Relaxed structures: Sr2Pd2In

The amount of Pb in Sr2Pd2In was varied, by putting it in place of one In atom in cells of 40 and 20 atoms. In each cell the atoms and the lattice relaxed.

Pb substituting for In in Sr2Pd2In (C2/c), 12.5% Pb, relaxed in r2SCAN:
{"group": "C2", "cell": {"a": 16.738, "b": 12.092, "c": 10.486, "beta": 103.71}, "sites": [["In", "2a", 0, 0.3087, 0], ["In", "2a", 0, 0.8077, 0], ["In", "2b", 0, 0.0585, 0.5], ["In", "4c", 0.2497, 0.9422, 0.0015], ["In", "4c", 0.25, 0.1906, 0.5006], ["Pb", "2b", 0, 0.554, 0.5], ["Pd", "4c", 0.1235, 0.0569, 0.3664], ["Pd", "4c", 0.1239, 0.8077, 0.8672], ["Pd", "4c", 0.124, 0.3068, 0.8666], ["Pd", "4c", 0.1261, 0.9436, 0.1348], ["Pd", "4c", 0.1266, 0.1941, 0.634], ["Pd", "4c", 0.1271, 0.5553, 0.3617], ["Pd", "4c", 0.1272, 0.443, 0.1316], ["Pd", "4c", 0.1283, 0.6947, 0.6347], ["Sr", "4c", 0.0503, 0.3041, 0.3511], ["Sr", "4c", 0.0509, 0.054, 0.8524], ["Sr", "4c", 0.0511, 0.8033, 0.3521], ["Sr", "4c", 0.0512, 0.5546, 0.8512], ["Sr", "4c", 0.1975, 0.9464, 0.6492], ["Sr", "4c", 0.1984, 0.1964, 0.1484], ["Sr", "4c", 0.1986, 0.696, 0.1469], ["Sr", "4c", 0.1991, 0.4459, 0.6486]]}

Pb substituting for In in Sr2Pd2In (C2/c), 12.5% Pb, relaxed in PBEsol:
{"group": "C2", "cell": {"a": 16.614, "b": 11.965, "c": 10.325, "beta": 103.67}, "sites": [["In", "2a", 0, 0.3079, 0], ["In", "2a", 0, 0.8071, 0], ["In", "2b", 0, 0.0579, 0.5], ["In", "4c", 0.2496, 0.9428, 0.0012], ["In", "4c", 0.2499, 0.1915, 0.5004], ["Pb", "2b", 0, 0.5532, 0.5], ["Pd", "4c", 0.1235, 0.0569, 0.3661], ["Pd", "4c", 0.1238, 0.8076, 0.8667], ["Pd", "4c", 0.124, 0.3069, 0.8663], ["Pd", "4c", 0.1261, 0.9434, 0.1349], ["Pd", "4c", 0.1266, 0.1939, 0.6343], ["Pd", "4c", 0.1267, 0.5558, 0.362], ["Pd", "4c", 0.1272, 0.4429, 0.132], ["Pd", "4c", 0.128, 0.6944, 0.6347], ["Sr", "4c", 0.0506, 0.3042, 0.3511], ["Sr", "4c", 0.051, 0.0543, 0.8525], ["Sr", "4c", 0.0512, 0.8039, 0.352], ["Sr", "4c", 0.0513, 0.5547, 0.8516], ["Sr", "4c", 0.1976, 0.9463, 0.6491], ["Sr", "4c", 0.1984, 0.1961, 0.1482], ["Sr", "4c", 0.1986, 0.6958, 0.1469], ["Sr", "4c", 0.1991, 0.4457, 0.6485]]}

Pb substituting for In in Sr2Pd2In (C2/c), 25% Pb, relaxed in r2SCAN:
{"group": "C2", "cell": {"a": 17.581, "b": 6.038, "c": 10.493, "beta": 111.78}, "sites": [["In", "2b", 0, 0.7576, 0.5], ["In", "4c", 0.2494, 0.9934, 0.2489], ["Pb", "2a", 0, 0.2661, 0], ["Pd", "4c", 0.1241, 0.7598, 0.7563], ["Pd", "4c", 0.127, 0.2638, 0.2656], ["Pd", "4c", 0.1273, 0.4873, 0.4962], ["Pd", "4c", 0.128, 0.985, 0.9918], ["Sr", "4c", 0.0501, 0.2662, 0.6989], ["Sr", "4c", 0.0511, 0.7687, 0.1989], ["Sr", "4c", 0.1981, 0.9822, 0.5504], ["Sr", "4c", 0.1984, 0.4817, 0.0494]]}

Pb substituting for In in Sr2Pd2In (C2/c), 25% Pb, relaxed in PBEsol:
{"group": "C2", "cell": {"a": 17.424, "b": 5.977, "c": 10.332, "beta": 111.58}, "sites": [["In", "2b", 0, 0.7592, 0.5], ["In", "4c", 0.2495, 0.9915, 0.2489], ["Pb", "2a", 0, 0.2678, 0], ["Pd", "4c", 0.124, 0.7602, 0.7567], ["Pd", "4c", 0.1265, 0.2629, 0.2648], ["Pd", "4c", 0.1272, 0.4877, 0.4955], ["Pd", "4c", 0.1277, 0.9857, 0.9918], ["Sr", "4c", 0.0503, 0.266, 0.6988], ["Sr", "4c", 0.0512, 0.7681, 0.1992], ["Sr", "4c", 0.1982, 0.9824, 0.5505], ["Sr", "4c", 0.1985, 0.482, 0.0497]]}
